Relaxed structures: VPd2

In VPd2, a fraction x of the V atoms was replaced by Ti. Every composition used one cell of 12 atoms with 4 of these sites, and the atoms and the lattice relaxed.

VPd2 (C2/m), relaxed in r2SCAN:
{"group": "C2/m", "cell": {"a": 4.651, "b": 8.253, "c": 2.719, "beta": 125.76}, "sites": [["Pd", "4g", 0, 0.3377, 0], ["V", "2a", 0, 0, 0]]}

VPd2 (started in C2/m), relaxed in PBEsol (doubtful: it relaxed to a cell whose proportions differ from the given one's by over 8%):
{"group": "Immm", "cell": {"a": 2.7, "b": 3.759, "c": 8.187}, "sites": [["Pd", "4i", 0, 0, 0.3376], ["V", "2a", 0, 0, 0]]}

TiV3Pd8 (C2/m), relaxed in PBEsol (doubtful: it relaxed to a cell whose proportions differ from the given one's by over 8%):
{"group": "C2/m", "cell": {"a": 9.011, "b": 8.251, "c": 4.634, "beta": 101.52}, "sites": [["Pd", "4g", 0, 0.3391, 0], ["Pd", "4h", 0, 0.1628, 0.5], ["Pd", "8j", 0.249, 0.3371, 0.751], ["Ti", "2a", 0, 0, 0], ["V", "2d", 0, 0.5, 0.5], ["V", "4i", 0.2425, 0.5, 0.2629]]}

TiVPd4 (C2/m), relaxed in r2SCAN:
{"group": "C2/m", "cell": {"a": 4.639, "b": 8.422, "c": 4.645, "beta": 105.32}, "sites": [["Pd", "4g", 0, 0.3397, 0], ["Pd", "4h", 0, 0.1624, 0.5], ["Ti", "2a", 0, 0, 0], ["V", "2d", 0, 0.5, 0.5]]}

Ti3VPd8 (C2/m), spin-polarized, relaxed in PBEsol (doubtful: it relaxed to a cell whose proportions differ from the given one's by over 8%):
{"group": "C2/m", "cell": {"a": 9.22, "b": 8.385, "c": 4.642, "beta": 103.7}, "sites": [["Pd", "4g", 0, 0.1633, 0], ["Pd", "4h", 0, 0.3383, 0.5], ["Pd", "8j", 0.2489, 0.3385, 0.2515], ["Ti", "2c", 0, 0, 0.5], ["Ti", "4i", 0.2451, 0.5, 0.759], ["V", "2b", 0, 0.5, 0]]}

TiPd2 (C2/m), relaxed in r2SCAN:
{"group": "C2/m", "cell": {"a": 4.601, "b": 8.642, "c": 3.074, "beta": 131.84}, "sites": [["Pd", "4g", 0, 0.3421, 0], ["Ti", "2a", 0, 0, 0]]}

TiPd2 (C2/m), relaxed in PBEsol (doubtful: it relaxed to a cell whose proportions differ from the given one's by over 8%):
{"group": "C2/m", "cell": {"a": 4.594, "b": 8.524, "c": 2.996, "beta": 130.67}, "sites": [["Pd", "4g", 0, 0.341, 0], ["Ti", "2a", 0, 0, 0]]}
